Relaxed structures: C12H12Cl4CuN2

In C12H12Cl4CuN2, every Cl atom was replaced by F, Br or I. Each began in the structure of C12H12Cl4CuN2, and the atoms and the lattice relaxed within its symmetry.

C12H12Cl4CuN2 (P-1), spin-polarized, relaxed in r2SCAN+D3(BJ) (our DFT code):
{"group": "P-1", "cell": {"a": 6.732, "b": 7.127, "c": 8.087, "alpha": 70.49, "beta": 73.58, "gamma": 77.8}, "sites": [["C", "2i", 0.0503, 0.4087, 0.0335], ["C", "2i", 0.116, 0.2902, 0.7601], ["C", "2i", 0.132, 0.2602, 0.937], ["C", "2i", 0.1943, 0.1384, 0.6811], ["C", "2i", 0.2282, 0.0736, 0.0262], ["C", "2i", 0.304, 0.9266, 0.9413], ["Cl", "2i", 0.259, 0.7785, 0.4747], ["Cl", "2i", 0.423, 0.4435, 0.2644], ["Cu", "1h", 0.5, 0.5, 0.5], ["H", "2i", 0.0395, 0.4281, 0.6848], ["H", "2i", 0.0743, 0.3635, 0.1691], ["H", "2i", 0.186, 0.15, 0.5467], ["H", "2i", 0.241, 0.0408, 0.1639], ["H", "2i", 0.3423, 0.8509, 0.7106], ["H", "2i", 0.3762, 0.7783, 0.0041], ["N", "2i", 0.2857, 0.963, 0.7722]]}

C12H12Cl4CuN2 (P-1), spin-polarized, relaxed in rVV10 (our DFT code):
{"group": "P-1", "cell": {"a": 6.755, "b": 7.174, "c": 8.15, "alpha": 69.65, "beta": 73.55, "gamma": 76.98}, "sites": [["C", "2i", 0.0503, 0.4071, 0.0338], ["C", "2i", 0.1146, 0.2926, 0.7601], ["C", "2i", 0.1319, 0.2592, 0.9375], ["C", "2i", 0.1933, 0.1418, 0.6803], ["C", "2i", 0.2301, 0.0698, 0.0266], ["C", "2i", 0.3067, 0.9235, 0.9413], ["Cl", "2i", 0.2521, 0.7817, 0.4773], ["Cl", "2i", 0.4183, 0.4462, 0.2631], ["Cu", "1h", 0.5, 0.5, 0.5], ["H", "2i", 0.036, 0.4328, 0.6853], ["H", "2i", 0.0741, 0.3587, 0.1704], ["H", "2i", 0.1836, 0.1563, 0.5456], ["H", "2i", 0.2436, 0.0338, 0.1649], ["H", "2i", 0.3441, 0.8513, 0.7095], ["H", "2i", 0.3802, 0.7733, 0.0044], ["N", "2i", 0.2871, 0.9633, 0.7714]]}

C12H12Cl4CuN2 (P-1), spin-polarized, relaxed in BEEF-vdW (VASP):
{"group": "P-1", "cell": {"a": 7.253, "b": 7.303, "c": 8.395, "alpha": 70.14, "beta": 74.55, "gamma": 74.76}, "sites": [["C", "2i", 0.05, 0.4077, 0.0317], ["C", "2i", 0.1124, 0.2923, 0.7664], ["C", "2i", 0.1295, 0.2602, 0.9378], ["C", "2i", 0.1915, 0.1429, 0.6883], ["C", "2i", 0.2276, 0.0725, 0.0236], ["C", "2i", 0.3046, 0.9278, 0.94], ["Cl", "2i", 0.2587, 0.7812, 0.478], ["Cl", "2i", 0.4194, 0.4415, 0.2729], ["Cu", "1h", 0.5, 0.5, 0.5], ["H", "2i", 0.037, 0.4307, 0.6933], ["H", "2i", 0.0759, 0.3596, 0.1624], ["H", "2i", 0.1827, 0.1572, 0.5583], ["H", "2i", 0.2418, 0.0375, 0.1563], ["H", "2i", 0.3434, 0.857, 0.7155], ["H", "2i", 0.3788, 0.7806, 0.9998], ["N", "2i", 0.2853, 0.9666, 0.7757]]}

C12H12Cl4CuN2 (P-1), spin-polarized, relaxed in HSE06+D3(BJ) (our DFT code):
{"group": "P-1", "cell": {"a": 6.833, "b": 7.08, "c": 8.137, "alpha": 69.83, "beta": 74.09, "gamma": 76.82}, "sites": [["C", "2i", 0.0516, 0.408, 0.0332], ["C", "2i", 0.1134, 0.2901, 0.7627], ["C", "2i", 0.1322, 0.2579, 0.9379], ["C", "2i", 0.192, 0.1381, 0.6842], ["C", "2i", 0.2302, 0.0686, 0.0266], ["C", "2i", 0.3059, 0.9216, 0.9417], ["Cl", "2i", 0.2561, 0.7804, 0.4773], ["Cl", "2i", 0.4188, 0.4432, 0.2682], ["Cu", "1h", 0.5, 0.5, 0.5], ["H", "2i", 0.0356, 0.4308, 0.6878], ["H", "2i", 0.0797, 0.3618, 0.1672], ["H", "2i", 0.1818, 0.1518, 0.5506], ["H", "2i", 0.2447, 0.033, 0.1636], ["H", "2i", 0.3434, 0.8482, 0.7129], ["H", "2i", 0.3799, 0.7711, 0.0047], ["N", "2i", 0.2857, 0.9605, 0.7743]]}

C12H12F4CuN2 (P-1), spin-polarized, relaxed in rVV10 (our DFT code):
{"group": "P-1", "cell": {"a": 6.407, "b": 7.14, "c": 7.26, "alpha": 70.09, "beta": 66.48, "gamma": 78.31}, "sites": [["C", "2i", 0.0288, 0.052, 0.397], ["C", "2i", 0.1364, 0.9608, 0.2264], ["C", "2i", 0.1568, 0.7521, 0.2588], ["C", "2i", 0.2189, 0.0853, 0.018], ["C", "2i", 0.2579, 0.6765, 0.0888], ["C", "2i", 0.3215, 0.0013, 0.8537], ["Cu", "1h", 0.5, 0.5, 0.5], ["F", "2i", 0.2256, 0.5162, 0.7277], ["F", "2i", 0.3832, 0.313, 0.4323], ["H", "2i", 0.0086, 0.786, 0.6507], ["H", "2i", 0.0885, 0.6491, 0.4146], ["H", "2i", 0.2004, 0.2481, 0.9798], ["H", "2i", 0.2721, 0.5183, 0.104], ["H", "2i", 0.3834, 0.0909, 0.6897], ["H", "2i", 0.4278, 0.7411, 0.7625], ["N", "2i", 0.34, 0.8007, 0.892]]}

C12H12F4CuN2 (P-1), spin-polarized, relaxed in HSE06+D3(BJ) (our DFT code):
{"group": "P-1", "cell": {"a": 6.538, "b": 7.158, "c": 7.176, "alpha": 70.2, "beta": 77.33, "gamma": 67.05}, "sites": [["C", "2i", 0.0269, 0.3979, 0.0519], ["C", "2i", 0.1357, 0.225, 0.9623], ["C", "2i", 0.1585, 0.254, 0.7567], ["C", "2i", 0.2163, 0.0188, 0.0856], ["C", "2i", 0.2612, 0.0822, 0.6836], ["C", "2i", 0.3201, 0.8535, 0.0029], ["Cu", "1h", 0.5, 0.5, 0.5], ["F", "2i", 0.2337, 0.7219, 0.5129], ["F", "2i", 0.3995, 0.4276, 0.3124], ["H", "2i", 0.0134, 0.6481, 0.7878], ["H", "2i", 0.0919, 0.4081, 0.6542], ["H", "2i", 0.1964, 0.9825, 0.2465], ["H", "2i", 0.2781, 0.0946, 0.5274], ["H", "2i", 0.3812, 0.6906, 0.0925], ["H", "2i", 0.4315, 0.7574, 0.7468], ["N", "2i", 0.3418, 0.8883, 0.806]]}

C12H12Br4CuN2 (P-1), relaxed in r2SCAN+D3(BJ) (our DFT code):
{"group": "P-1", "cell": {"a": 6.754, "b": 7.501, "c": 8.389, "alpha": 70.74, "beta": 71.27, "gamma": 74.84}, "sites": [["Br", "2i", 0.2306, 0.7923, 0.4866], ["Br", "2i", 0.418, 0.4501, 0.2595], ["C", "2i", 0.0454, 0.41, 0.0343], ["C", "2i", 0.1271, 0.2925, 0.7681], ["C", "2i", 0.1303, 0.2634, 0.9416], ["C", "2i", 0.208, 0.1435, 0.6918], ["C", "2i", 0.218, 0.0806, 0.0305], ["C", "2i", 0.2972, 0.9363, 0.9483], ["Cu", "1h", 0.5, 0.5, 0.5], ["H", "2i", 0.0575, 0.3657, 0.168], ["H", "2i", 0.0588, 0.4284, 0.6928], ["H", "2i", 0.2084, 0.1551, 0.56], ["H", "2i", 0.2215, 0.0497, 0.1652], ["H", "2i", 0.3481, 0.8607, 0.724], ["H", "2i", 0.3644, 0.7917, 0.0102], ["N", "2i", 0.29, 0.9715, 0.7825]]}

C12H12Br4CuN2 (P-1), relaxed in rVV10 (our DFT code):
{"group": "P-1", "cell": {"a": 6.789, "b": 7.556, "c": 8.471, "alpha": 69.73, "beta": 70.9, "gamma": 73.88}, "sites": [["Br", "2i", 0.2219, 0.7998, 0.488], ["Br", "2i", 0.4159, 0.454, 0.2584], ["C", "2i", 0.0473, 0.4089, 0.0337], ["C", "2i", 0.1253, 0.296, 0.7677], ["C", "2i", 0.1311, 0.2632, 0.9411], ["C", "2i", 0.2062, 0.1482, 0.6902], ["C", "2i", 0.2212, 0.0773, 0.0291], ["C", "2i", 0.3006, 0.9342, 0.9462], ["Cu", "1h", 0.5, 0.5, 0.5], ["H", "2i", 0.0548, 0.4343, 0.6933], ["H", "2i", 0.0631, 0.3622, 0.1669], ["H", "2i", 0.2043, 0.1631, 0.5585], ["H", "2i", 0.2265, 0.043, 0.164], ["H", "2i", 0.3492, 0.8625, 0.7212], ["H", "2i", 0.3697, 0.7876, 0.0078], ["N", "2i", 0.2912, 0.973, 0.7802]]}

C12H12Br4CuN2 (P-1), relaxed in HSE06+D3(BJ) (our DFT code):
{"group": "P-1", "cell": {"a": 6.794, "b": 7.5, "c": 8.478, "alpha": 69.55, "beta": 70.88, "gamma": 72.52}, "sites": [["Br", "2i", 0.221, 0.8005, 0.4901], ["Br", "2i", 0.4136, 0.4544, 0.2654], ["C", "2i", 0.0465, 0.408, 0.0338], ["C", "2i", 0.1265, 0.2954, 0.7691], ["C", "2i", 0.1316, 0.2606, 0.9412], ["C", "2i", 0.2078, 0.1465, 0.6923], ["C", "2i", 0.221, 0.0726, 0.0287], ["C", "2i", 0.301, 0.9292, 0.9455], ["Cu", "1h", 0.5, 0.5, 0.5], ["H", "2i", 0.057, 0.4361, 0.6947], ["H", "2i", 0.0602, 0.3593, 0.1667], ["H", "2i", 0.2062, 0.1627, 0.5611], ["H", "2i", 0.2256, 0.0366, 0.163], ["H", "2i", 0.3512, 0.8587, 0.7227], ["H", "2i", 0.3703, 0.7806, 0.0066], ["N", "2i", 0.2922, 0.9698, 0.7813]]}

C12H12I4CuN2 (P-1), relaxed in rVV10 (our DFT code):
{"group": "P-1", "cell": {"a": 6.937, "b": 7.735, "c": 8.817, "alpha": 71.76, "beta": 72.39, "gamma": 77.03}, "sites": [["C", "2i", 0.0357, 0.4121, 0.0359], ["C", "2i", 0.1233, 0.2699, 0.9494], ["C", "2i", 0.1297, 0.2949, 0.782], ["C", "2i", 0.2051, 0.0955, 0.0367], ["C", "2i", 0.215, 0.1516, 0.7092], ["C", "2i", 0.2887, 0.9563, 0.959], ["Cu", "1h", 0.5, 0.5, 0.5], ["H", "2i", 0.0279, 0.3685, 0.1676], ["H", "2i", 0.0659, 0.4239, 0.7082], ["H", "2i", 0.2019, 0.0683, 0.1665], ["H", "2i", 0.2234, 0.1614, 0.5817], ["H", "2i", 0.3524, 0.8186, 0.0198], ["H", "2i", 0.3549, 0.8809, 0.7424], ["I", "2i", 0.2099, 0.8098, 0.4879], ["I", "2i", 0.4118, 0.4445, 0.2519], ["N", "2i", 0.2916, 0.9876, 0.7982]]}

C12H12I4CuN2 (P-1), relaxed in BEEF-vdW (VASP):
{"group": "P-1", "cell": {"a": 7.538, "b": 7.953, "c": 9.16, "alpha": 70.83, "beta": 71.53, "gamma": 73.39}, "sites": [["C", "2i", 0.042, 0.4134, 0.0317], ["C", "2i", 0.1208, 0.2966, 0.7881], ["C", "2i", 0.1231, 0.2722, 0.9476], ["C", "2i", 0.2016, 0.1547, 0.7175], ["C", "2i", 0.2093, 0.0986, 0.0291], ["C", "2i", 0.2884, 0.9608, 0.9536], ["Cu", "1h", 0.5, 0.5, 0.5], ["H", "2i", 0.0516, 0.3715, 0.1546], ["H", "2i", 0.0565, 0.4243, 0.7182], ["H", "2i", 0.2035, 0.1647, 0.5966], ["H", "2i", 0.2132, 0.0709, 0.1521], ["H", "2i", 0.3428, 0.8873, 0.7467], ["H", "2i", 0.3549, 0.8252, 0.0102], ["I", "2i", 0.2138, 0.8091, 0.4906], ["I", "2i", 0.419, 0.4441, 0.2635], ["N", "2i", 0.2827, 0.9917, 0.8007]]}

C12H12I4CuN2 (P-1), relaxed in HSE06+D3(BJ) (our DFT code):
{"group": "P-1", "cell": {"a": 6.881, "b": 7.658, "c": 8.767, "alpha": 71.63, "beta": 72.01, "gamma": 76.09}, "sites": [["C", "2i", 0.0351, 0.4117, 0.036], ["C", "2i", 0.1245, 0.2677, 0.9491], ["C", "2i", 0.1319, 0.2934, 0.7821], ["C", "2i", 0.2058, 0.0923, 0.0366], ["C", "2i", 0.2184, 0.1485, 0.7098], ["C", "2i", 0.2904, 0.9521, 0.9585], ["Cu", "1h", 0.5, 0.5, 0.5], ["H", "2i", 0.0259, 0.3676, 0.1679], ["H", "2i", 0.0682, 0.4237, 0.7081], ["H", "2i", 0.2013, 0.0645, 0.1666], ["H", "2i", 0.2274, 0.1585, 0.5823], ["H", "2i", 0.354, 0.813, 0.0195], ["H", "2i", 0.3584, 0.8762, 0.7434], ["I", "2i", 0.2067, 0.8104, 0.4903], ["I", "2i", 0.4105, 0.4448, 0.2568], ["N", "2i", 0.2944, 0.984, 0.7988]]}

C12H12Br4CuN2 (P-1), held on the lattice of C12H12Cl4CuN2, relaxed in r2SCAN+D3(BJ) (our DFT code):
{"group": "P-1", "cell": {"a": 6.72, "b": 7.13, "c": 8.158, "alpha": 70.07, "beta": 73.46, "gamma": 76.84}, "sites": [["Br", "2i", 0.2292, 0.793, 0.482], ["Br", "2i", 0.415, 0.4498, 0.2526], ["C", "2i", 0.0434, 0.4055, 0.0364], ["C", "2i", 0.1197, 0.2965, 0.7614], ["C", "2i", 0.1303, 0.2601, 0.9392], ["C", "2i", 0.2042, 0.1475, 0.6805], ["C", "2i", 0.2274, 0.072, 0.0277], ["C", "2i", 0.3101, 0.9284, 0.9405], ["Cu", "1h", 0.5, 0.5, 0.5], ["H", "2i", 0.0419, 0.4363, 0.6875], ["H", "2i", 0.0503, 0.3534, 0.1761], ["H", "2i", 0.2002, 0.1624, 0.5456], ["H", "2i", 0.2359, 0.0367, 0.1657], ["H", "2i", 0.3556, 0.8587, 0.7096], ["H", "2i", 0.3848, 0.779, 0.001], ["N", "2i", 0.296, 0.9701, 0.7711]]}

C12H12Br4CuN2 (P-1), held on the lattice of C12H12Cl4CuN2, relaxed in rVV10 (our DFT code):
{"group": "P-1", "cell": {"a": 6.761, "b": 7.145, "c": 8.184, "alpha": 69.5, "beta": 73.73, "gamma": 77.1}, "sites": [["Br", "2i", 0.2232, 0.7958, 0.483], ["Br", "2i", 0.4141, 0.4507, 0.2497], ["C", "2i", 0.0445, 0.4051, 0.0364], ["C", "2i", 0.1166, 0.2982, 0.7611], ["C", "2i", 0.13, 0.2605, 0.9392], ["C", "2i", 0.2018, 0.1508, 0.679], ["C", "2i", 0.2298, 0.0717, 0.0275], ["C", "2i", 0.3129, 0.9293, 0.9397], ["Cu", "1h", 0.5, 0.5, 0.5], ["H", "2i", 0.0362, 0.4384, 0.6877], ["H", "2i", 0.0543, 0.3519, 0.1764], ["H", "2i", 0.1962, 0.1674, 0.5435], ["H", "2i", 0.2402, 0.0349, 0.1659], ["H", "2i", 0.3567, 0.8616, 0.7072], ["H", "2i", 0.3893, 0.7795, 0.0005], ["N", "2i", 0.2969, 0.9726, 0.7693]]}

C12H12Br4CuN2 (P-1), held on the lattice of C12H12Cl4CuN2, relaxed in HSE06+D3(BJ) (our DFT code):
{"group": "P-1", "cell": {"a": 6.845, "b": 7.078, "c": 8.159, "alpha": 69.55, "beta": 73.84, "gamma": 76.57}, "sites": [["Br", "2i", 0.2276, 0.7931, 0.4838], ["Br", "2i", 0.4144, 0.4486, 0.2549], ["C", "2i", 0.0441, 0.4052, 0.0364], ["C", "2i", 0.1151, 0.2962, 0.7631], ["C", "2i", 0.13, 0.2589, 0.9395], ["C", "2i", 0.2001, 0.148, 0.6817], ["C", "2i", 0.2301, 0.0703, 0.027], ["C", "2i", 0.3127, 0.9276, 0.939], ["Cu", "1h", 0.5, 0.5, 0.5], ["H", "2i", 0.0347, 0.4367, 0.6901], ["H", "2i", 0.0534, 0.3521, 0.1759], ["H", "2i", 0.1932, 0.164, 0.5471], ["H", "2i", 0.2412, 0.0331, 0.1647], ["H", "2i", 0.3556, 0.8594, 0.7089], ["H", "2i", 0.3896, 0.7773, 0.9993], ["N", "2i", 0.2957, 0.9706, 0.7707]]}
